Relaxed structures: Cu2CdSnS4

In Cu2CdSnS4, one Sn atom in 4 was replaced by Ti or Ru. All runs used one cell of 32 atoms, in which the atoms and the lattice relaxed.

Ti substituting for Sn in Cu2CdSnS4 (I-42m), 1 in 4, relaxed in HSE06:
{"group": "I-4m2", "cell": {"a": 7.92, "c": 21.672}, "sites": [["Cd", "4e", 0, 0, 0.2521], ["Cd", "4f", 0, 0.5, 0.0008], ["Cu", "16j", 0.246, 0.2482, 0.1235], ["S", "8i", 0, 0.229, 0.0641], ["S", "8i", 0, 0.2405, 0.5682], ["S", "8i", 0, 0.2581, 0.8179], ["S", "8i", 0, 0.2622, 0.3198], ["Sn", "2b", 0, 0, 0.5], ["Sn", "2c", 0, 0.5, 0.25], ["Sn", "2d", 0, 0.5, 0.75], ["Ti", "2a", 0, 0, 0]]}

Ti substituting for Sn in Cu2CdSnS4 (I-42m), 1 in 4, relaxed in PBEsol:
{"group": "I-4m2", "cell": {"a": 7.793, "c": 21.473}, "sites": [["Cd", "4e", 0, 0, 0.2526], ["Cd", "4f", 0, 0.5, 0.0017], ["Cu", "16j", 0.2461, 0.2479, 0.1233], ["S", "8i", 0, 0.2309, 0.0663], ["S", "8i", 0, 0.245, 0.5705], ["S", "8i", 0, 0.2539, 0.8202], ["S", "8i", 0, 0.2591, 0.3227], ["Sn", "2b", 0, 0, 0.5], ["Sn", "2c", 0, 0.5, 0.25], ["Sn", "2d", 0, 0.5, 0.75], ["Ti", "2a", 0, 0, 0]]}

Ti substituting for Sn in Cu2CdSnS4 (I-42m), 1 in 4, relaxed in r2SCAN:
{"group": "I-4m2", "cell": {"a": 7.872, "c": 21.586}, "sites": [["Cd", "4e", 0, 0, 0.2524], ["Cd", "4f", 0, 0.5, 0.0016], ["Cu", "16j", 0.2457, 0.248, 0.1233], ["S", "8i", 0, 0.2302, 0.0658], ["S", "8i", 0, 0.2426, 0.5697], ["S", "8i", 0, 0.2563, 0.8194], ["S", "8i", 0, 0.261, 0.3216], ["Sn", "2b", 0, 0, 0.5], ["Sn", "2c", 0, 0.5, 0.25], ["Sn", "2d", 0, 0.5, 0.75], ["Ti", "2a", 0, 0, 0]]}

Ru substituting for Sn in Cu2CdSnS4 (I-42m), 1 in 4, relaxed in HSE06:
{"group": "I-4m2", "cell": {"a": 7.904, "c": 21.562}, "sites": [["Cd", "4e", 0, 0, 0.2529], ["Cd", "4f", 0, 0.5, 0.0026], ["Cu", "16j", 0.2428, 0.2477, 0.1224], ["Ru", "2a", 0, 0, 0], ["S", "8i", 0, 0.2236, 0.0637], ["S", "8i", 0, 0.2416, 0.5683], ["S", "8i", 0, 0.2571, 0.8178], ["S", "8i", 0, 0.2635, 0.321], ["Sn", "2b", 0, 0, 0.5], ["Sn", "2c", 0, 0.5, 0.25], ["Sn", "2d", 0, 0.5, 0.75]]}

Ru substituting for Sn in Cu2CdSnS4 (I-42m), 1 in 4, relaxed in PBEsol:
{"group": "I-4m2", "cell": {"a": 7.78, "c": 21.352}, "sites": [["Cd", "4e", 0, 0, 0.2533], ["Cd", "4f", 0, 0.5, 0.0049], ["Cu", "16j", 0.2432, 0.2478, 0.1223], ["Ru", "2a", 0, 0, 0], ["S", "8i", 0, 0.2235, 0.0656], ["S", "8i", 0, 0.2469, 0.5701], ["S", "8i", 0, 0.253, 0.8202], ["S", "8i", 0, 0.2601, 0.324], ["Sn", "2b", 0, 0, 0.5], ["Sn", "2c", 0, 0.5, 0.25], ["Sn", "2d", 0, 0.5, 0.75]]}

Ru substituting for Sn in Cu2CdSnS4 (I-42m), 1 in 4, relaxed in r2SCAN:
{"group": "I-4m2", "cell": {"a": 7.856, "c": 21.487}, "sites": [["Cd", "4e", 0, 0, 0.2529], ["Cd", "4f", 0, 0.5, 0.0044], ["Cu", "16j", 0.2423, 0.2482, 0.1221], ["Ru", "2a", 0, 0, 0], ["S", "8i", 0, 0.2237, 0.0654], ["S", "8i", 0, 0.2441, 0.5693], ["S", "8i", 0, 0.2557, 0.8194], ["S", "8i", 0, 0.2618, 0.3227], ["Sn", "2b", 0, 0, 0.5], ["Sn", "2c", 0, 0.5, 0.25], ["Sn", "2d", 0, 0.5, 0.75]]}

Ru substituting for Sn in Cu2CdSnS4 (I-42m), 1 in 4, relaxed in r2SCAN+rVV10:
{"group": "I-4m2", "cell": {"a": 7.825, "c": 21.36}, "sites": [["Cd", "4e", 0, 0, 0.2531], ["Cd", "4f", 0, 0.5, 0.0046], ["Cu", "16j", 0.2426, 0.2481, 0.1222], ["Ru", "2a", 0, 0, 0], ["S", "8i", 0, 0.224, 0.0656], ["S", "8i", 0, 0.2447, 0.5695], ["S", "8i", 0, 0.2552, 0.8195], ["S", "8i", 0, 0.2616, 0.323], ["Sn", "2b", 0, 0, 0.5], ["Sn", "2c", 0, 0.5, 0.25], ["Sn", "2d", 0, 0.5, 0.75]]}
